Relaxed structures: SrYIr4C4

Hydrostatic pressure was applied to SrYIr4C4. The atoms and the lattice relaxed at each pressure.

SrYIr4C4 (F222), at 2 GPa, relaxed in PBEsol (VASP):
{"group": "F222", "cell": {"a": 6.397, "b": 9.295, "c": 9.378}, "sites": [["C", "8g", 0, 0, 0.3173], ["C", "8h", 0.25, 0.25, 0.0666], ["Ir", "8f", 0, 0.146, 0.5], ["Ir", "8i", 0.25, 0.1059, 0.25], ["Sr", "4a", 0, 0, 0], ["Y", "4d", 0.25, 0.25, 0.75]]}

SrYIr4C4 (F222), at 4 GPa, relaxed in PBEsol (VASP):
{"group": "F222", "cell": {"a": 6.393, "b": 9.265, "c": 9.33}, "sites": [["C", "8g", 0, 0, 0.3167], ["C", "8h", 0.25, 0.25, 0.0658], ["Ir", "8f", 0, 0.1459, 0.5], ["Ir", "8i", 0.25, 0.106, 0.25], ["Sr", "4a", 0, 0, 0], ["Y", "4d", 0.25, 0.25, 0.75]]}

SrYIr4C4 (F222), at 6 GPa, relaxed in PBEsol (VASP):
{"group": "F222", "cell": {"a": 6.389, "b": 9.237, "c": 9.284}, "sites": [["C", "8g", 0, 0, 0.3162], ["C", "8h", 0.25, 0.25, 0.0651], ["Ir", "8f", 0, 0.1457, 0.5], ["Ir", "8i", 0.25, 0.106, 0.25], ["Sr", "4a", 0, 0, 0], ["Y", "4d", 0.25, 0.25, 0.75]]}

SrYIr4C4 (F222), at 8 GPa, relaxed in PBEsol (VASP):
{"group": "F222", "cell": {"a": 6.384, "b": 9.21, "c": 9.241}, "sites": [["C", "8g", 0, 0, 0.3156], ["C", "8h", 0.25, 0.25, 0.0643], ["Ir", "8f", 0, 0.1456, 0.5], ["Ir", "8i", 0.25, 0.1061, 0.25], ["Sr", "4a", 0, 0, 0], ["Y", "4d", 0.25, 0.25, 0.75]]}
